In5AlAsP3Sb2 (Pm)

This crystal was built from In5GaP4Sb2 (Pm; itself made from InP by substitution) by replacing Ga by Al, then replacing 25% of the P by As in an ordered pattern.

VASP relaxed the cell in r2SCAN, with PBE PAW potentials (Al, P, As, In_d, Sb), a 450 eV cutoff, Gaussian smearing of 0.02 eV. That geometry also served for the hybrid HSE06 (VASP). A copy was also relaxed with PBEsol (VASP).

Computing times, on virtual CPUs of a shared Intel Xeon server
Method | k-points | One run
r2SCAN (VASP) | 4×6×3 | 3.7 min on 4 CPUs
PBEsol (VASP) | 4×6×3 | 5.5 min on 1 CPU
MN15 (VASP) | 2×3×2 | 2.9 min on 16 CPUs
HSE06 (VASP) | 2×3×2 | 2.5 min on 16 CPUs
One run is the wall time to compute the 12-atom cell from scratch, at fixed geometry with those k-points, plus any analysis of its bands, orbitals and charges, which differs between methods.

Spin-orbit coupling is left out of the properties listed below, though the crystal holds Sb. The formation energy's elemental references include orthorhombic P.

data_In5AlAsP3Sb2
_symmetry_space_group_name_H-M 'Pm'
_symmetry_Int_Tables_number 6
_cell_length_a 7.463
_cell_length_b 4.31
_cell_length_c 10.536
_cell_angle_alpha 90
_cell_angle_beta 90
_cell_angle_gamma 90
loop_
_atom_site_label
_atom_site_fract_x
_atom_site_fract_y
_atom_site_fract_z
As1 0.4987 0.5 0.7551
P1 0.0015 0 0.7626
P2 0.6672 0 0.076
P3 0.1659 0.5 0.0858
Al1 0.1666 0.5 0.3105
In1 0.0016 0 0.0063
In2 0.4983 0.5 0.0058
In3 0.3248 0 0.6747
In4 0.8418 0.5 0.6836
In5 0.6663 0 0.3177
Sb1 0.8488 0.5 0.416
Sb2 0.3184 0 0.406

Property | Method and value
Band gap (eV) | r2SCAN gives 0.03, HSE06 gives 0.38, PBEsol gives 0.00
Formation energy (eV/atom) | r2SCAN gives −0.320, PBEsol gives −0.152
Volume per atom (Å³) | r2SCAN gives 28.24, PBEsol gives 27.91

The r2SCAN gap is so narrow that the bands may be crossed or inverted. MN15 typically makes a semiconductor's gap 1.1 eV too wide. The hybrid MN15 in the program VASP disagrees on the band gap, giving 1.43 eV.

At 0 K, the machine-learned potential PET-OMAD-S finds no imaginary vibration in a supercell of 24 atoms.